TiCoPt3Si10 (R3m)

TiCoPt3Si10 was built from TiCoNi3Si10 (R3m; itself made from NiSi2 by substitution) by replacing Ni by Pt.

Our DFT code relaxed the cell in PBE, with our DFT code's soft PAW datasets, plane waves to 420 eV, Gaussian smearing of 0.1 eV. A copy was also relaxed with the machine-learned potential PET-OMat-S.

Computing times, on virtual CPUs of a shared Intel Xeon (Granite Rapids) server
Method | k-points | One run
PBE (our DFT code) | 9×9×9 | 3.6 min on 2 CPUs
r2SCAN (VASP) | 9×9×9 | not given
PET-OMat-S | n/a | under 1 s on 1 CPU
One run is the wall time to compute the 15-atom cell from scratch, at fixed geometry with those k-points, plus any analysis of its bands, orbitals and charges, which differs between methods.

The density of states is a broadened average over interpolated bands, and can be 20% or more from the value at the Fermi level itself. The properties listed below are for a state with no moment on Co.

Trigonal, R3m (No. 160, hexagonal axes), with a = 3.885 Å, c = 54.287 Å
Si 3a (0, 0, 0.6457), 3a (0, 0, 0.9504), 3a (0, 0, 0.2455), 3a (0, 0, 0.5506), 3a (0, 0, 0.8537), 3a (0, 0, 0.1626), 3a (0, 0, 0.4425), 3a (0, 0, 0.7534), 3a (0, 0, 0.0450), 3a (0, 0, 0.3502)
Ti 3a (0, 0, 0.8021)
Co 3a (0, 0, 0.2042)
Pt 3a (0, 0, 0.9980), 3a (0, 0, 0.5997), 3a (0, 0, 0.3964)

Formation energy (eV/atom): PBE gives −0.375, PET-OMat-S gives −0.376
Volume per atom (Å³): PBE gives 15.77, PET-OMat-S gives 15.71
Bulk modulus (GPa): PET-OMat-S gives 131
Density of states within 0.4 eV of E_F (states/eV per atom): PBE gives 0.31

It has no band gap in PBE.

At 0 K, PET-OMat-S finds no imaginary vibration in a supercell of 60 atoms.